Relaxed structures: AgPtCu2

Biaxial strain was applied to AgPtCu2 in the (001) plane. Positive strain is tensile. Indices refer to the conventional cell of the ordered crystal (P2/c). The atoms and the rest of the lattice relaxed, so that the only stress is the imposed one.

AgPtCu2 (P2/c), relaxed in r2SCAN (VASP):
{"group": "P2/c", "cell": {"a": 4.533, "b": 5.576, "c": 4.773, "beta": 110.29}, "sites": [["Ag", "2e", 0, 0.3781, 0.25], ["Cu", "2f", 0.5, 0.1197, 0.25], ["Cu", "2f", 0.5, 0.3589, 0.75], ["Pt", "2e", 0, 0.1208, 0.75]]}

AgPtCu2 (P2/c), relaxed in PBEsol (VASP):
{"group": "P2/c", "cell": {"a": 4.514, "b": 5.519, "c": 4.721, "beta": 110.11}, "sites": [["Ag", "2e", 0, 0.3778, 0.25], ["Cu", "2f", 0.5, 0.1212, 0.25], ["Cu", "2f", 0.5, 0.3618, 0.75], ["Pt", "2e", 0, 0.1207, 0.75]]}

AgPtCu2 (P2/c), -1% biaxial strain in the (001) plane, relaxed in r2SCAN (VASP):
{"group": "P2/c", "cell": {"a": 4.487, "b": 5.52, "c": 4.805, "beta": 110.04}, "sites": [["Ag", "2e", 0, 0.378, 0.25], ["Cu", "2f", 0.5, 0.121, 0.25], ["Cu", "2f", 0.5, 0.3609, 0.75], ["Pt", "2e", 0, 0.121, 0.75]]}

AgPtCu2 (P2/c), -1% biaxial strain in the (001) plane, relaxed in PBEsol (VASP):
{"group": "P2/c", "cell": {"a": 4.469, "b": 5.464, "c": 4.753, "beta": 109.85}, "sites": [["Ag", "2e", 0, 0.3778, 0.25], ["Cu", "2f", 0.5, 0.1221, 0.25], ["Cu", "2f", 0.5, 0.3634, 0.75], ["Pt", "2e", 0, 0.121, 0.75]]}

AgPtCu2 (P2/c), +1% biaxial strain in the (001) plane, relaxed in r2SCAN (VASP):
{"group": "P2/c", "cell": {"a": 4.578, "b": 5.632, "c": 4.743, "beta": 110.6}, "sites": [["Ag", "2e", 0, 0.3783, 0.25], ["Cu", "2f", 0.5, 0.1184, 0.25], ["Cu", "2f", 0.5, 0.3564, 0.75], ["Pt", "2e", 0, 0.1204, 0.75]]}

AgPtCu2 (P2/c), +1% biaxial strain in the (001) plane, relaxed in PBEsol (VASP):
{"group": "P2/c", "cell": {"a": 4.559, "b": 5.574, "c": 4.692, "beta": 110.41}, "sites": [["Ag", "2e", 0, 0.3779, 0.25], ["Cu", "2f", 0.5, 0.1199, 0.25], ["Cu", "2f", 0.5, 0.3603, 0.75], ["Pt", "2e", 0, 0.1205, 0.75]]}

AgPtCu2 (P2/c), +2% biaxial strain in the (001) plane, relaxed in r2SCAN (VASP):
{"group": "P2/c", "cell": {"a": 4.623, "b": 5.687, "c": 4.713, "beta": 110.91}, "sites": [["Ag", "2e", 0, 0.3785, 0.25], ["Cu", "2f", 0.5, 0.1169, 0.25], ["Cu", "2f", 0.5, 0.3535, 0.75], ["Pt", "2e", 0, 0.1199, 0.75]]}

AgPtCu2 (P2/c), +2% biaxial strain in the (001) plane, relaxed in PBEsol (VASP):
{"group": "P2/c", "cell": {"a": 4.604, "b": 5.629, "c": 4.664, "beta": 110.74}, "sites": [["Ag", "2e", 0, 0.378, 0.25], ["Cu", "2f", 0.5, 0.1186, 0.25], ["Cu", "2f", 0.5, 0.3584, 0.75], ["Pt", "2e", 0, 0.1201, 0.75]]}

AgPtCu2 (P2/c), +2% biaxial strain in the (001) plane, other dimensions held, relaxed in r2SCAN (VASP):
{"group": "P2/c", "cell": {"a": 4.623, "b": 5.687, "c": 4.784, "beta": 110.65}, "sites": [["Ag", "2e", 0, 0.3785, 0.25], ["Cu", "2f", 0.5, 0.1163, 0.25], ["Cu", "2f", 0.5, 0.3517, 0.75], ["Pt", "2e", 0, 0.1197, 0.75]]}

AgPtCu2 (P2/c), +2% biaxial strain in the (001) plane, other dimensions held, relaxed in PBEsol (VASP):
{"group": "P2/c", "cell": {"a": 4.604, "b": 5.629, "c": 4.732, "beta": 110.48}, "sites": [["Ag", "2e", 0, 0.378, 0.25], ["Cu", "2f", 0.5, 0.118, 0.25], ["Cu", "2f", 0.5, 0.3566, 0.75], ["Pt", "2e", 0, 0.1198, 0.75]]}
